Relaxed structures: Mg4PdBi

Films of Mg4PdBi with (001) faces were cut to different thicknesses. Each has the bulk's composition, and bare surfaces. Indices refer to the conventional cell of the ordered crystal (C2/c). The in-plane lattice was held at the bulk's, and all atoms relaxed.

The (001) surface of Mg4PdBi (C2/c), 5.3 Å film, relaxed in r2SCAN:
12
Lattice="7.5193 -0.0612 0 -3.1226 6.8405 0 0 0 17.6872" pbc="T T F"
Bi 3.687 2.523 6.916
Mg 2.344 5.056 7.54
Mg -0.396 6.633 7.461
Mg 0.618 2.385 7.695
Pd -2.98 6.656 7.757
Mg 5.426 4.221 8.786
Mg 5.517 0.997 8.901
Pd 3.281 5.463 9.93
Mg 2.805 2.894 9.992
Mg 1.079 0.223 10.147
Mg 0.697 5.486 10.227
Bi -0.263 2.756 10.771

The (001) surface of Mg4PdBi (C2/c), 5.3 Å film, relaxed in PBEsol:
12
Lattice="7.4857 0.001 0 -3.0521 6.8353 0 0 0 17.6872" pbc="T T F"
Bi 3.693 2.536 6.938
Mg -0.349 6.63 7.441
Mg 2.375 5.098 7.522
Mg 0.634 2.385 7.697
Pd -2.92 6.651 7.776
Mg 5.441 4.278 8.76
Mg 5.497 1.047 8.927
Pd 3.32 5.508 9.911
Mg 2.818 2.938 9.99
Mg 1.077 0.226 10.165
Mg 0.749 5.528 10.247
Bi -0.241 2.787 10.749

The (001) surface of Mg4PdBi (C2/c), 7.9 Å film, relaxed in r2SCAN:
18
Lattice="7.5193 -0.0612 0 -3.1226 6.8405 0 0 0 20.3182" pbc="T T F"
Mg -0.685 6.147 6.768
Mg 0.244 2.335 7.041
Pd 4.36 6.512 7.58
Bi 3.255 2.056 7.691
Mg 2.059 4.876 8.092
Mg 5.193 4.211 8.519
Mg 5.673 0.982 8.995
Mg 1.346 0.55 9.645
Bi -0.096 3.279 10.159
Pd 3.597 5.699 10.159
Mg 2.984 3.075 10.673
Mg 1.232 5.789 11.323
Mg -1.913 4.911 11.799
Mg 6.844 0.598 12.226
Bi 2.388 0.718 12.627
Pd 3.166 4.671 12.738
Mg 0.904 3.354 13.277
Mg 4.564 2.586 13.551

The (001) surface of Mg4PdBi (C2/c), 7.9 Å film, relaxed in PBEsol:
18
Lattice="7.4857 0.001 0 -3.0521 6.8353 0 0 0 20.3182" pbc="T T F"
Mg -0.656 6.138 6.781
Mg 0.228 2.327 7.086
Pd 4.372 6.575 7.626
Bi 3.25 2.067 7.678
Mg 2.091 4.938 8.09
Mg 5.2 4.247 8.497
Mg 5.637 1.054 9.079
Mg 1.392 0.519 9.668
Bi -0.053 3.278 10.159
Pd 3.646 5.735 10.159
Mg 3.055 3.084 10.651
Mg 1.246 5.825 11.24
Mg -1.848 4.922 11.821
Mg 6.791 0.644 12.228
Bi 2.4 0.756 12.64
Pd 3.175 4.729 12.692
Mg 0.93 3.409 13.232
Mg 4.575 2.663 13.537

The (001) surface of Mg4PdBi (C2/c), 10.5 Å film, relaxed in r2SCAN:
24
Lattice="7.5193 -0.0612 0 -3.1226 6.8405 0 0 0 22.9493" pbc="T T F"
Mg -0.502 6.109 6.842
Mg 0.299 2.347 7.032
Pd 4.518 6.502 7.561
Bi 3.298 2.08 7.68
Mg 2.273 4.865 7.987
Mg 5.347 4.182 8.573
Mg 5.719 0.93 8.885
Mg 1.418 0.553 9.618
Pd 3.673 5.686 10.122
Bi -0.164 3.066 10.474
Mg 3.109 3.123 10.687
Mg 1.272 5.649 11.12
Mg -1.944 4.969 11.829
Mg 6.86 0.594 12.262
Bi 2.615 0.712 12.475
Pd 3.174 4.871 12.827
Mg 1.033 3.225 13.331
Mg 4.25 2.787 14.064
Mg 1.5 6.376 14.376
Mg 4.574 5.692 14.963
Bi 6.672 1.637 15.269
Pd 2.329 4.056 15.388
Mg 2.151 1.431 15.918
Mg -0.171 4.51 16.107

The (001) surface of Mg4PdBi (C2/c), 10.5 Å film, relaxed in PBEsol:
24
Lattice="7.4857 0.001 0 -3.0521 6.8353 0 0 0 22.9493" pbc="T T F"
Mg -0.499 6.146 6.861
Mg 0.283 2.326 7.098
Pd 4.495 6.558 7.622
Bi 3.302 2.13 7.689
Mg 2.246 4.924 8.043
Mg 5.358 4.242 8.569
Mg 5.668 1 8.99
Mg 1.476 0.5 9.639
Pd 3.716 5.733 10.152
Bi -0.072 3.071 10.421
Mg 3.176 3.14 10.696
Mg 1.28 5.714 11.097
Mg -1.861 4.932 11.852
Mg 6.781 0.671 12.253
Bi 2.543 0.739 12.529
Pd 3.189 4.914 12.797
Mg 0.995 3.309 13.31
Mg 4.289 2.811 13.959
Mg 1.546 6.404 14.38
Mg 4.659 5.723 14.906
Bi 6.655 1.681 15.26
Pd 2.41 4.088 15.328
Mg 2.188 1.484 15.851
Mg -0.082 4.499 16.088
